Relaxed structures: BaScAs

Films of BaScAs with (101) faces were cut to different thicknesses. Each has the bulk's composition, and bare surfaces. Indices refer to the conventional cell of the ordered crystal (P4/nmm). The in-plane lattice was held at the bulk's, and all atoms relaxed.

BaScAs (P4/nmm), relaxed in PBEsol:
{"group": "P4/nmm", "origin": 2, "cell": {"a": 4.306, "c": 10.285}, "sites": [["As", "2c", 0.25, 0.25, 0.1668], ["Ba", "2c", 0.25, 0.25, 0.6917], ["Sc", "2a", 0.25, 0.75, 0]]}

The (101) surface of BaScAs (P4/nmm), 4.0 Å film, relaxed in r2SCAN:
6
Lattice="11.5899 0 0 0 4.3506 0 0 0 16.5074" pbc="T T F"
Sc 9.25 0 7.023
As 10.764 2.175 7.046
Ba 6.035 2.175 8.213
Ba 1.227 0 8.295
As 8.089 0 9.461
Sc 9.602 2.175 9.484

The (101) surface of BaScAs (P4/nmm), 4.0 Å film, relaxed in PBEsol:
6
Lattice="11.1484 0 0 0 4.3056 0 0 0 16.5074" pbc="T T F"
Sc 8.955 0 7.023
As 10.469 2.153 7.125
Ba 5.787 2.153 7.932
Ba 1.198 0 8.576
As 7.665 0 9.383
Sc 9.179 2.153 9.484

The (101) surface of BaScAs (P4/nmm), 7.9 Å film, relaxed in r2SCAN:
12
Lattice="11.5899 0 0 0 4.3506 0 0 0 20.4789" pbc="T T F"
Ba 2.055 0 6.902
Sc 9.792 0 7.338
As 11.271 2.175 7.705
As 7.425 0 8.53
Sc 8.955 2.175 9.291
Ba 5.235 2.175 9.762
Ba 0.297 0 10.717
Sc 8.166 0 11.188
As 9.696 2.175 11.948
As 5.851 0 12.774
Sc 7.33 2.175 13.141
Ba 3.477 2.175 13.576

The (101) surface of BaScAs (P4/nmm), 7.9 Å film, relaxed in PBEsol:
12
Lattice="11.1484 0 0 0 4.3056 0 0 0 20.4789" pbc="T T F"
Ba 2.124 0 6.986
Sc 9.463 0 7.337
As 10.951 2.153 7.771
As 7.104 0 8.547
Sc 8.615 2.153 9.277
Ba 4.976 2.153 9.851
Ba 0.345 0 10.628
Sc 7.854 0 11.202
As 9.365 2.153 11.932
As 5.518 0 12.708
Sc 7.006 2.153 13.142
Ba 3.197 2.153 13.493

The (101) surface of BaScAs (P4/nmm), 11.9 Å film, relaxed in r2SCAN:
18
Lattice="11.5899 0 0 0 4.3506 0 0 0 24.4503" pbc="T T F"
Ba 2.079 0 6.826
Sc 9.809 0 7.346
As 11.292 2.175 7.693
As 7.461 0 8.572
Sc 8.969 2.175 9.297
Ba 5.228 2.175 9.81
Ba 0.36 0 10.596
Sc 8.155 0 11.257
As 9.724 2.175 11.962
As 5.667 0 12.488
Sc 7.235 2.175 13.193
Ba 3.441 2.175 13.854
Ba 10.162 0 14.64
Sc 6.421 0 15.153
As 7.929 2.175 15.879
As 4.098 0 16.757
Sc 5.582 2.175 17.104
Ba 1.721 2.175 17.624

The (101) surface of BaScAs (P4/nmm), 11.9 Å film, relaxed in PBEsol:
18
Lattice="11.1484 0 0 0 4.3056 0 0 0 24.4503" pbc="T T F"
Ba 2.149 0 6.937
Sc 9.502 0 7.377
As 10.991 2.153 7.793
As 7.149 0 8.59
Sc 8.639 2.153 9.308
Ba 4.985 2.153 9.891
Ba 0.43 0 10.574
Sc 7.845 0 11.262
As 9.425 2.153 11.953
As 5.379 0 12.498
Sc 6.959 2.153 13.188
Ba 3.225 2.153 13.877
Ba 9.819 0 14.56
Sc 6.166 0 15.142
As 7.656 2.153 15.861
As 3.813 0 16.657
Sc 5.302 2.153 17.073
Ba 1.507 2.153 17.513

The (101) surface of BaScAs (P4/nmm), 15.9 Å film, relaxed in r2SCAN:
24
Lattice="11.5899 0 0 0 4.3506 0 0 0 28.4218" pbc="T T F"
Ba 2.065 0 6.804
Sc 9.778 0 7.322
As 11.267 2.175 7.651
As 7.438 0 8.568
Sc 8.957 2.175 9.277
Ba 5.216 2.175 9.834
Ba 0.357 0 10.539
Sc 8.151 0 11.248
As 9.723 2.175 11.933
As 5.689 0 12.514
Sc 7.256 2.175 13.215
Ba 3.444 2.175 13.876
Ba 10.215 0 14.546
Sc 6.404 0 15.207
As 7.97 2.175 15.908
As 3.937 0 16.489
Sc 5.508 2.175 17.174
Ba 1.712 2.175 17.883
Ba 8.444 0 18.588
Sc 4.703 0 19.145
As 6.221 2.175 19.854
As 2.392 0 20.771
Sc 3.882 2.175 21.1
Ba 0.005 2.175 21.618

The (101) surface of BaScAs (P4/nmm), 15.9 Å film, relaxed in PBEsol:
24
Lattice="11.1484 0 0 0 4.3056 0 0 0 28.4218" pbc="T T F"
Ba 2.136 0 6.929
Sc 9.465 0 7.362
As 10.962 2.153 7.759
As 7.122 0 8.598
Sc 8.624 2.153 9.301
Ba 4.97 2.153 9.93
Ba 0.419 0 10.53
Sc 7.838 0 11.264
As 9.421 2.153 11.936
As 5.402 0 12.541
Sc 6.982 2.153 13.222
Ba 3.239 2.153 13.935
Ba 9.9 0 14.487
Sc 6.157 0 15.2
As 7.737 2.153 15.881
As 3.718 0 16.485
Sc 5.301 2.153 17.157
Ba 1.571 2.153 17.892
Ba 8.169 0 18.492
Sc 4.515 0 19.121
As 6.017 2.153 19.824
As 2.177 0 20.663
Sc 3.674 2.153 21.06
Ba 11.003 2.153 21.493
